Relaxed structures: Nb2CN

In Nb2CN, one N atom in 12 (site 2 of 2) was replaced by O or As. All runs used one cell of 48 atoms, in which the atoms and the lattice relaxed.

Nb2CN (P-6m2), relaxed in r2SCAN:
{"group": "P-6m2", "cell": {"a": 3.004, "c": 17.191}, "sites": [["C", "1b", 0, 0, 0.5], ["C", "2g", 0, 0, 0.3304], ["N", "1a", 0, 0, 0], ["N", "2g", 0, 0, 0.1635], ["Nb", "2h", "1/3", "2/3", 0.0831], ["Nb", "2h", "1/3", "2/3", 0.2506], ["Nb", "2h", "1/3", "2/3", 0.4166]]}

Nb2CN (P-6m2), relaxed in PBEsol:
{"group": "P-6m2", "cell": {"a": 2.981, "c": 17.103}, "sites": [["C", "1b", 0, 0, 0.5], ["C", "2g", 0, 0, 0.3304], ["N", "1a", 0, 0, 0], ["N", "2g", 0, 0, 0.1635], ["Nb", "2h", "1/3", "2/3", 0.083], ["Nb", "2h", "1/3", "2/3", 0.25], ["Nb", "2h", "1/3", "2/3", 0.4164]]}

Nb2CN (P-6m2), relaxed in r2SCAN+D3(BJ)-ATM:
{"group": "P-6m2", "cell": {"a": 2.997, "c": 17.159}, "sites": [["C", "1b", 0, 0, 0.5], ["C", "2g", 0, 0, 0.3305], ["N", "1a", 0, 0, 0], ["N", "2g", 0, 0, 0.1636], ["Nb", "2h", "1/3", "2/3", 0.0831], ["Nb", "2h", "1/3", "2/3", 0.2506], ["Nb", "2h", "1/3", "2/3", 0.4166]]}

O substituting for N (site 2 of 2) in Nb2CN (P-6m2), 1 in 12, relaxed in r2SCAN:
{"group": "P-6m2", "cell": {"a": 6.006, "c": 17.229}, "sites": [["C", "1b", 0, 0, 0.5], ["C", "2g", 0, 0, 0.3307], ["C", "3k", 0.0001, 0.5001, 0.5], ["C", "6n", 0.5001, 0.0002, 0.3307], ["N", "2g", 0, 0, 0.1631], ["N", "3j", 0.0006, 0.5003, 0], ["N", "6n", 0.0016, 0.5008, 0.1635], ["Nb", "2i", "2/3", "1/3", 0.0832], ["Nb", "2i", "2/3", "1/3", 0.2513], ["Nb", "2i", "2/3", "1/3", 0.4167], ["Nb", "6n", 0.1666, 0.3332, 0.2512], ["Nb", "6n", 0.1666, 0.3333, 0.4167], ["Nb", "6n", 0.1684, 0.3369, 0.0841], ["O", "1a", 0, 0, 0]]}

O substituting for N (site 2 of 2) in Nb2CN (P-6m2), 1 in 12, relaxed in PBEsol:
{"group": "P-6m2", "cell": {"a": 5.961, "c": 17.137}, "sites": [["C", "1b", 0, 0, 0.5], ["C", "2g", 0, 0, 0.3306], ["C", "3k", 0.0001, 0.5001, 0.5], ["C", "6n", 0.5001, 0.0003, 0.3306], ["N", "2g", 0, 0, 0.163], ["N", "3j", 0.0007, 0.5004, 0], ["N", "6n", 0.0016, 0.5008, 0.1635], ["Nb", "2i", "2/3", "1/3", 0.0831], ["Nb", "2i", "2/3", "1/3", 0.2507], ["Nb", "2i", "2/3", "1/3", 0.4165], ["Nb", "6n", 0.1666, 0.3333, 0.2506], ["Nb", "6n", 0.1666, 0.3333, 0.4166], ["Nb", "6n", 0.1683, 0.3366, 0.0839], ["O", "1a", 0, 0, 0]]}

O substituting for N (site 2 of 2) in Nb2CN (P-6m2), 1 in 12, relaxed in r2SCAN+D3(BJ)-ATM:
{"group": "P-6m2", "cell": {"a": 5.991, "c": 17.196}, "sites": [["C", "1b", 0, 0, 0.5], ["C", "2g", 0, 0, 0.3307], ["C", "3k", 0.0001, 0.5001, 0.5], ["C", "6n", 0.5001, 0.0002, 0.3307], ["N", "2g", 0, 0, 0.1631], ["N", "3j", 0.0006, 0.5003, 0], ["N", "6n", 0.0015, 0.5008, 0.1636], ["Nb", "2i", "2/3", "1/3", 0.0832], ["Nb", "2i", "2/3", "1/3", 0.2512], ["Nb", "2i", "2/3", "1/3", 0.4166], ["Nb", "6n", 0.1666, 0.3332, 0.2511], ["Nb", "6n", 0.1666, 0.3333, 0.4167], ["Nb", "6n", 0.1684, 0.3368, 0.0841], ["O", "1a", 0, 0, 0]]}

As substituting for N (site 2 of 2) in Nb2CN (P-6m2), 1 in 12, relaxed in r2SCAN:
{"group": "P-6m2", "cell": {"a": 6.063, "c": 17.347}, "sites": [["As", "1a", 0, 0, 0], ["C", "1b", 0, 0, 0.5], ["C", "2g", 0, 0, 0.3328], ["C", "3k", 0.5001, 0.0001, 0.5], ["C", "6n", 0.5003, 0.0006, 0.3323], ["N", "2g", 0, 0, 0.1693], ["N", "3j", 0.0041, 0.502, 0], ["N", "6n", 0.5023, 0.0046, 0.1674], ["Nb", "2i", "2/3", "1/3", 0.0837], ["Nb", "2i", "2/3", "1/3", 0.2528], ["Nb", "2i", "2/3", "1/3", 0.4173], ["Nb", "6n", 0.1653, 0.3306, 0.2538], ["Nb", "6n", 0.167, 0.3341, 0.4176], ["Nb", "6n", 0.1757, 0.3513, 0.0889]]}

As substituting for N (site 2 of 2) in Nb2CN (P-6m2), 1 in 12, relaxed in PBEsol:
{"group": "P-6m2", "cell": {"a": 6.015, "c": 17.261}, "sites": [["As", "1a", 0, 0, 0], ["C", "1b", 0, 0, 0.5], ["C", "2g", 0, 0, 0.3327], ["C", "3k", 0.5001, 0.0002, 0.5], ["C", "6n", 0.5002, 0.0004, 0.3323], ["N", "2g", 0, 0, 0.1688], ["N", "3j", 0.0038, 0.5019, 0], ["N", "6n", 0.5025, 0.005, 0.1676], ["Nb", "2i", "2/3", "1/3", 0.0837], ["Nb", "2i", "2/3", "1/3", 0.2524], ["Nb", "2i", "2/3", "1/3", 0.4173], ["Nb", "6n", 0.1655, 0.3311, 0.2533], ["Nb", "6n", 0.1669, 0.3338, 0.4174], ["Nb", "6n", 0.1756, 0.3513, 0.0889]]}

As substituting for N (site 2 of 2) in Nb2CN (P-6m2), 1 in 12, relaxed in r2SCAN+D3(BJ)-ATM:
{"group": "P-6m2", "cell": {"a": 6.048, "c": 17.315}, "sites": [["As", "1a", 0, 0, 0], ["C", "1b", 0, 0, 0.5], ["C", "2g", 0, 0, 0.3328], ["C", "3k", 0.5001, 0.0002, 0.5], ["C", "6n", 0.5003, 0.0005, 0.3323], ["N", "2g", 0, 0, 0.1692], ["N", "3j", 0.004, 0.502, 0], ["N", "6n", 0.5024, 0.0047, 0.1675], ["Nb", "2i", "2/3", "1/3", 0.0837], ["Nb", "2i", "2/3", "1/3", 0.2528], ["Nb", "2i", "2/3", "1/3", 0.4173], ["Nb", "6n", 0.1653, 0.3306, 0.2537], ["Nb", "6n", 0.167, 0.3341, 0.4176], ["Nb", "6n", 0.1756, 0.3512, 0.0889]]}
